Relaxed structures: Hf2CSe

In Hf2CSe, one Hf atom in 14 (site 1 of 2) was replaced by Zr, Mo or Sn. All runs used one cell of 28 atoms, in which the atoms and the lattice relaxed.

Zr substituting for Hf (site 1 of 2) in Hf2CSe (R3m), 1 in 14, relaxed in r2SCAN:
{"group": "R3", "cell": {"a": 9.045, "c": 18.811}, "sites": [["C", "3a", 0, 0, 0.5985], ["C", "9b", 0.0473, 0.2381, 0.2651], ["C", "9b", 0.1413, 0.7146, 0.5981], ["Hf", "3a", 0, 0, 0.2059], ["Hf", "9b", 0.0476, 0.2378, 0.8728], ["Hf", "9b", 0.0478, 0.238, 0.6669], ["Hf", "9b", 0.1426, 0.7138, 0.0002], ["Hf", "9b", 0.1436, 0.7148, 0.2059], ["Se", "3a", 0, 0, 0.7693], ["Se", "9b", 0.0474, 0.2382, 0.4358], ["Se", "9b", 0.1416, 0.7146, 0.7699], ["Zr", "3a", 0, 0, 0.0015]]}

Zr substituting for Hf (site 1 of 2) in Hf2CSe (R3m), 1 in 14, relaxed in PBEsol:
{"group": "R3", "cell": {"a": 8.948, "c": 18.716}, "sites": [["C", "3a", 0, 0, 0.4005], ["C", "9b", 0.0479, 0.8082, 0.0676], ["C", "9b", 0.1426, 0.4286, 0.4006], ["Hf", "3a", 0, 0, 0.7948], ["Hf", "9b", 0.0473, 0.8093, 0.6664], ["Hf", "9b", 0.0481, 0.8102, 0.4614], ["Hf", "9b", 0.1431, 0.4289, 0.7946], ["Hf", "9b", 0.1431, 0.4287, 0.9997], ["Se", "3a", 0, 0, 0.231], ["Se", "9b", 0.0479, 0.8084, 0.8972], ["Se", "9b", 0.1426, 0.4285, 0.2311], ["Zr", "3a", 0, 0, 0.9986]]}

Mo substituting for Hf (site 1 of 2) in Hf2CSe (R3m), 1 in 14, relaxed in r2SCAN:
{"group": "R3", "cell": {"a": 9.041, "c": 18.771}, "sites": [["C", "3a", 0, 0, 0.5994], ["C", "9b", 0.0474, 0.239, 0.2664], ["C", "9b", 0.1404, 0.7156, 0.5999], ["Hf", "3a", 0, 0, 0.2064], ["Hf", "9b", 0.0497, 0.2376, 0.8733], ["Hf", "9b", 0.0502, 0.2405, 0.6671], ["Hf", "9b", 0.1396, 0.7129, 0.2065], ["Hf", "9b", 0.1417, 0.7135, 0.001], ["Mo", "3a", 0, 0, 0.981], ["Se", "3a", 0, 0, 0.7682], ["Se", "9b", 0.0471, 0.2384, 0.4364], ["Se", "9b", 0.144, 0.7139, 0.7709]]}

Mo substituting for Hf (site 1 of 2) in Hf2CSe (R3m), 1 in 14, relaxed in PBEsol:
{"group": "R3", "cell": {"a": 8.915, "c": 18.672}, "sites": [["C", "3a", 0, 0, 0.5997], ["C", "9b", 0.0474, 0.2389, 0.267], ["C", "9b", 0.1446, 0.7146, 0.6006], ["Hf", "3a", 0, 0, 0.2061], ["Hf", "9b", 0.0489, 0.2397, 0.6675], ["Hf", "9b", 0.049, 0.2389, 0.872], ["Hf", "9b", 0.1393, 0.7124, 0.2058], ["Hf", "9b", 0.1417, 0.7145, 0.0011], ["Mo", "3a", 0, 0, 0.9887], ["Se", "3a", 0, 0, 0.7684], ["Se", "9b", 0.0476, 0.238, 0.436], ["Se", "9b", 0.1462, 0.7136, 0.769]]}

Sn substituting for Hf (site 1 of 2) in Hf2CSe (R3m), 1 in 14, relaxed in r2SCAN:
{"group": "R3", "cell": {"a": 9.068, "c": 19.08}, "sites": [["C", "3a", 0, 0, 0.4007], ["C", "9b", 0.0501, 0.7997, 0.0716], ["C", "9b", 0.1394, 0.4278, 0.4001], ["Hf", "3a", 0, 0, 0.7934], ["Hf", "9b", 0.0437, 0.807, 0.6671], ["Hf", "9b", 0.053, 0.8159, 0.4614], ["Hf", "9b", 0.1451, 0.4289, 0.0004], ["Hf", "9b", 0.1464, 0.4299, 0.7937], ["Se", "3a", 0, 0, 0.2309], ["Se", "9b", 0.0483, 0.8047, 0.8912], ["Se", "9b", 0.1421, 0.4282, 0.2319], ["Sn", "3a", 0, 0, 0.0035]]}

Sn substituting for Hf (site 1 of 2) in Hf2CSe (R3m), 1 in 14, relaxed in PBEsol:
{"group": "R3", "cell": {"a": 8.963, "c": 18.98}, "sites": [["C", "3a", 0, 0, 0.3994], ["C", "9b", 0.0495, 0.8009, 0.0708], ["C", "9b", 0.1399, 0.4277, 0.3992], ["Hf", "3a", 0, 0, 0.7939], ["Hf", "9b", 0.0449, 0.8076, 0.6668], ["Hf", "9b", 0.0525, 0.8157, 0.4618], ["Hf", "9b", 0.1446, 0.4285, 0.9999], ["Hf", "9b", 0.1449, 0.4289, 0.7947], ["Se", "3a", 0, 0, 0.231], ["Se", "9b", 0.0476, 0.8057, 0.8921], ["Se", "9b", 0.1429, 0.4284, 0.2319], ["Sn", "3a", 0, 0, 0.0046]]}
